Relaxed structures: CsPbIrH6

One point defect at a time was put into CsPbIrH6: Cs vacancy; Pb vacancy. The perfect cell has 72 atoms. Its lattice was held, and the atoms relaxed.

CsPbIrH6 (P3m1), relaxed in PBEsol:
{"group": "P3m1", "cell": {"a": 5.085, "c": 6.033}, "sites": [["Cs", "1a", 0, 0, 0.0006], ["H", "3d", 0.0354, 0.5177, 0.2399], ["H", "3d", 0.1749, 0.3497, 0.5645], ["Ir", "1b", "1/3", "2/3", 0.4149], ["Pb", "1c", "2/3", "1/3", 0.5416]]}

CsPbIrH6 (P3m1), relaxed in r2SCAN+rVV10:
{"group": "P3m1", "cell": {"a": 5.111, "c": 5.993}, "sites": [["Cs", "1a", 0, 0, 0.0039], ["H", "3d", 0.0343, 0.5171, 0.7592], ["H", "3d", 0.177, 0.3539, 0.4347], ["Ir", "1b", "1/3", "2/3", 0.5856], ["Pb", "1c", "2/3", "1/3", 0.4587]]}

A neutral Cs vacancy in CsPbIrH6 (P3m1), 72-atom cell, spin-polarized, relaxed in r2SCAN:
{"group": "P3m1", "cell": {"a": 10.311, "c": 12.261}, "sites": [["Cs", "1a", 0, 0, 0.5029], ["Cs", "3d", 0.0001, 0.5001, 0.5029], ["Cs", "3d", 0.5036, 0.0073, 0.9928], ["H", "3d", 0.0933, 0.1865, 0.7865], ["H", "3d", 0.1288, 0.2576, 0.3251], ["H", "3d", 0.2288, 0.4576, 0.0963], ["H", "3d", 0.2407, 0.4815, 0.6191], ["H", "3d", 0.517, 0.2585, 0.1327], ["H", "3d", 0.5171, 0.2586, 0.6244], ["H", "3d", 0.5893, 0.1786, 0.7824], ["H", "3d", 0.5895, 0.1791, 0.2915], ["H", "6e", 0.0173, 0.2575, 0.6223], ["H", "6e", 0.0228, 0.2445, 0.1371], ["H", "6e", 0.0781, 0.431, 0.2452], ["H", "6e", 0.0899, 0.4131, 0.7784], ["Ir", "1c", "2/3", "1/3", 0.2176], ["Ir", "1c", "2/3", "1/3", 0.7086], ["Ir", "3d", 0.1672, 0.3344, 0.706], ["Ir", "3d", 0.1775, 0.3549, 0.2086], ["Pb", "1b", "1/3", "2/3", 0.2635], ["Pb", "1b", "1/3", "2/3", 0.7658], ["Pb", "3d", 0.3274, 0.1637, 0.7689], ["Pb", "3d", 0.3295, 0.1648, 0.2708]]}

A neutral Cs vacancy in CsPbIrH6 (P3m1), 72-atom cell, spin-polarized, relaxed in PBEsol (doubtful: a reported test of magnetic order or of stability may not show what is said of it):
{"group": "P3m1", "cell": {"a": 10.171, "c": 12.065}, "sites": [["Cs", "1a", 0, 0, 0.5042], ["Cs", "3d", 0.0007, 0.5003, 0.5038], ["Cs", "3d", 0.5037, 0.0075, 0.9945], ["H", "3d", 0.092, 0.184, 0.7882], ["H", "3d", 0.1316, 0.2631, 0.3326], ["H", "3d", 0.2254, 0.4508, 0.0924], ["H", "3d", 0.2411, 0.4822, 0.6165], ["H", "3d", 0.5166, 0.2583, 0.1309], ["H", "3d", 0.5168, 0.2584, 0.6216], ["H", "3d", 0.5867, 0.1734, 0.291], ["H", "3d", 0.5871, 0.1741, 0.7822], ["H", "6e", 0.017, 0.2576, 0.62], ["H", "6e", 0.0214, 0.238, 0.1372], ["H", "6e", 0.0742, 0.4319, 0.2404], ["H", "6e", 0.0873, 0.4155, 0.7783], ["Ir", "1c", "2/3", "1/3", 0.2178], ["Ir", "1c", "2/3", "1/3", 0.7083], ["Ir", "3d", 0.1675, 0.3351, 0.7061], ["Ir", "3d", 0.1765, 0.353, 0.2097], ["Pb", "1b", "1/3", "2/3", 0.2669], ["Pb", "1b", "1/3", "2/3", 0.7704], ["Pb", "3d", 0.3279, 0.164, 0.7725], ["Pb", "3d", 0.3287, 0.1644, 0.2772]]}

A neutral Cs vacancy in CsPbIrH6 (P3m1), 72-atom cell, spin-polarized, relaxed in r2SCAN+rVV10:
{"group": "P3m1", "cell": {"a": 10.222, "c": 11.986}, "sites": [["Cs", "1a", 0, 0, 0.5016], ["Cs", "3d", 0.0025, 0.5013, 0.5006], ["Cs", "3d", 0.5046, 0.0091, 0.9928], ["H", "3d", 0.0915, 0.1829, 0.787], ["H", "3d", 0.1324, 0.2648, 0.3324], ["H", "3d", 0.2258, 0.4516, 0.0917], ["H", "3d", 0.2415, 0.4831, 0.6184], ["H", "3d", 0.5156, 0.2578, 0.1326], ["H", "3d", 0.5163, 0.2582, 0.6195], ["H", "3d", 0.588, 0.176, 0.7799], ["H", "3d", 0.5886, 0.1772, 0.2939], ["H", "6e", 0.0167, 0.2577, 0.6204], ["H", "6e", 0.0208, 0.2393, 0.1374], ["H", "6e", 0.0765, 0.4319, 0.2417], ["H", "6e", 0.0888, 0.4136, 0.7801], ["Ir", "1c", "2/3", "1/3", 0.2189], ["Ir", "1c", "2/3", "1/3", 0.7055], ["Ir", "3d", 0.1671, 0.3343, 0.7063], ["Ir", "3d", 0.1768, 0.3537, 0.2089], ["Pb", "1b", "1/3", "2/3", 0.2675], ["Pb", "1b", "1/3", "2/3", 0.7709], ["Pb", "3d", 0.3279, 0.164, 0.7722], ["Pb", "3d", 0.3288, 0.1644, 0.2767]]}

A neutral Pb vacancy in CsPbIrH6 (P3m1), 72-atom cell, relaxed in r2SCAN:
{"group": "P3m1", "cell": {"a": 10.311, "c": 12.261}, "sites": [["Cs", "1c", "2/3", "1/3", 0.5051], ["Cs", "1c", "2/3", "1/3", 0.983], ["Cs", "3d", 0.1592, 0.3184, 0.4896], ["Cs", "3d", 0.1735, 0.347, 0.004], ["H", "3d", 0.1793, 0.0897, 0.6287], ["H", "3d", 0.1808, 0.5904, 0.1526], ["H", "3d", 0.1868, 0.5934, 0.6175], ["H", "3d", 0.2221, 0.1111, 0.0996], ["H", "3d", 0.2555, 0.5109, 0.7773], ["H", "3d", 0.2583, 0.5166, 0.3135], ["H", "3d", 0.3278, 0.1639, 0.3355], ["H", "3d", 0.4933, 0.2467, 0.7755], ["H", "6e", 0.0034, 0.2172, 0.2337], ["H", "6e", 0.26, 0.0159, 0.7869], ["H", "6e", 0.4015, 0.0889, 0.6212], ["H", "6e", 0.428, 0.1036, 0.1255], ["Ir", "1b", "1/3", "2/3", 0.2387], ["Ir", "1b", "1/3", "2/3", 0.7041], ["Ir", "3d", 0.3331, 0.1666, 0.7087], ["Ir", "3d", 0.3338, 0.1669, 0.2026], ["Pb", "1a", 0, 0, 0.7712], ["Pb", "3d", 0.0035, 0.5018, 0.7634], ["Pb", "3d", 0.5152, 0.0304, 0.2662]]}

A neutral Pb vacancy in CsPbIrH6 (P3m1), 72-atom cell, relaxed in PBEsol (doubtful: a reported test of magnetic order or of stability may not show what is said of it):
{"group": "P3m1", "cell": {"a": 10.171, "c": 12.065}, "sites": [["Cs", "1c", "2/3", "1/3", 0.5036], ["Cs", "1c", "2/3", "1/3", 0.9874], ["Cs", "3d", 0.1608, 0.3216, 0.4919], ["Cs", "3d", 0.1731, 0.3463, 0.0035], ["H", "3d", 0.18, 0.09, 0.625], ["H", "3d", 0.182, 0.591, 0.1472], ["H", "3d", 0.1864, 0.5932, 0.6162], ["H", "3d", 0.2145, 0.1073, 0.1012], ["H", "3d", 0.2532, 0.5064, 0.7784], ["H", "3d", 0.2564, 0.5128, 0.3123], ["H", "3d", 0.3247, 0.1624, 0.3397], ["H", "3d", 0.4977, 0.2489, 0.7757], ["H", "6e", 0.0075, 0.2157, 0.236], ["H", "6e", 0.2573, 0.0115, 0.7865], ["H", "6e", 0.4028, 0.0895, 0.6184], ["H", "6e", 0.4242, 0.101, 0.1232], ["Ir", "1b", "1/3", "2/3", 0.2364], ["Ir", "1b", "1/3", "2/3", 0.7051], ["Ir", "3d", 0.3317, 0.1658, 0.204], ["Ir", "3d", 0.3336, 0.1668, 0.7082], ["Pb", "1a", 0, 0, 0.7738], ["Pb", "3d", 0.0025, 0.5012, 0.7681], ["Pb", "3d", 0.5141, 0.0282, 0.2681]]}

A neutral Pb vacancy in CsPbIrH6 (P3m1), 72-atom cell, relaxed in r2SCAN+rVV10:
{"group": "P3m1", "cell": {"a": 10.222, "c": 11.986}, "sites": [["Cs", "1c", "2/3", "1/3", 0.5022], ["Cs", "1c", "2/3", "1/3", 0.9846], ["Cs", "3d", 0.1575, 0.315, 0.4874], ["Cs", "3d", 0.1733, 0.3467, 0.0019], ["H", "3d", 0.1777, 0.0888, 0.6279], ["H", "3d", 0.1805, 0.5902, 0.1479], ["H", "3d", 0.1861, 0.593, 0.6121], ["H", "3d", 0.2179, 0.1089, 0.1003], ["H", "3d", 0.2542, 0.5084, 0.7745], ["H", "3d", 0.2576, 0.5153, 0.3126], ["H", "3d", 0.3278, 0.1639, 0.3412], ["H", "3d", 0.4961, 0.248, 0.7755], ["H", "6e", 0.0059, 0.2165, 0.2372], ["H", "6e", 0.2594, 0.0143, 0.7887], ["H", "6e", 0.4014, 0.0885, 0.619], ["H", "6e", 0.4255, 0.1017, 0.1252], ["Ir", "1b", "1/3", "2/3", 0.236], ["Ir", "1b", "1/3", "2/3", 0.7005], ["Ir", "3d", 0.3317, 0.1659, 0.205], ["Ir", "3d", 0.3331, 0.1666, 0.7088], ["Pb", "1a", 0, 0, 0.7756], ["Pb", "3d", 0.0041, 0.502, 0.7661], ["Pb", "3d", 0.5141, 0.0281, 0.2689]]}
